Orthorhombic Ho2CoGeSi3 from first principles

The starting structure is that of Zr2CuSi4 (Cmcm), with Zr replaced by Ho, Cu replaced by Co, and the Si on one of its sites replaced by Ge.

Method
VASP relaxed the atoms and the lattice in PBE, with PBE PAW potentials (Si, Co, Ge_d, Ho_3), a 520 eV cutoff, Gaussian smearing of 0.1 eV and 7×7×7 k-points along the computed cell's own vectors. The spins are collinear and spin–orbit coupling is left out, so no moment has an orbital part. An atom's moment is the part within a sphere round it, so the atoms' moments needn't add up to the cell's.

Computing times, on virtual CPUs of a shared server
Method | k-points | Work | Runs | Total CPU time
PBE (VASP) | 7×7×7 | 1 cell of 14 atoms, relaxed | 7 | 7.6 h
A total includes any relaxation, mostly from another method's geometry, and further runs for band edges, spin states, other properties or references, whose cells and meshes can differ.

The 4f electrons of Ho are frozen in the core, as in Ho³⁺, so no computed moment includes theirs. By Hund's rules the free ion has 10 μB, from spin and orbit together, and a crystal's field can lower that. The PBE formation energy is against the pure elements, each relaxed by the same method, and has no fitted corrections. In a test on known compounds, such values lay typically 0.05 eV per atom from measured enthalpies, and over 0.18 in one case of ten. It doesn't show whether the crystal is stable against other compounds.

Structure
The crystal is orthorhombic (Cmcm). Its 14-atom cell in POSCAR format:
Ho2CoGeSi3
1.0
0 0 -3.8108
-3.8283 0 0
-1.9142 17.874 0
Si Co Ge Ho
6 2 2 4
Direct
0.75 0.3838 0.2325
0.25 0.6162 0.7675
0.75 0.117 0.766
0.25 0.883 0.234
0.75 0.7841 0.4318
0.25 0.2159 0.5682
0.75 0.2501 0.4997
0.25 0.7499 0.5003
0.75 0.5225 0.955
0.25 0.4775 0.045
0.75 0.682 0.6359
0.25 0.318 0.3641
0.75 0.9486 0.1028
0.25 0.0514 0.8972

Spin moments in μB, without the 4f electrons of Ho, in the same order of atoms:
PBE: 0.00 0.00 0.00 0.00 0.00 0.00 0.00 0.00 0.00 0.00 0.00 0.00 0.00 0.00

Results
Net spin moment of the 14-atom cell, without the 4f electrons of Ho: PBE gives 0.00 μB
Formation energy: PBE gives −0.546 eV/atom
Volume: PBE gives 18.63 Å³ per atom

In PBE the state given has no atom with a moment of 0.1 μB or more, and no gap or one of under 0.1 eV. Its spins started with sizes of 2.5 μB on Co. The crystal was first relaxed from a start with parallel spins, and two other patterns of signs were then tried at that geometry. Both ended with much the same moments as the first. An order that wasn't tried may lie lower. The relaxation kept the symmetry of the atoms and their starting spins. Any distortions of under 0.02 Å were then averaged out.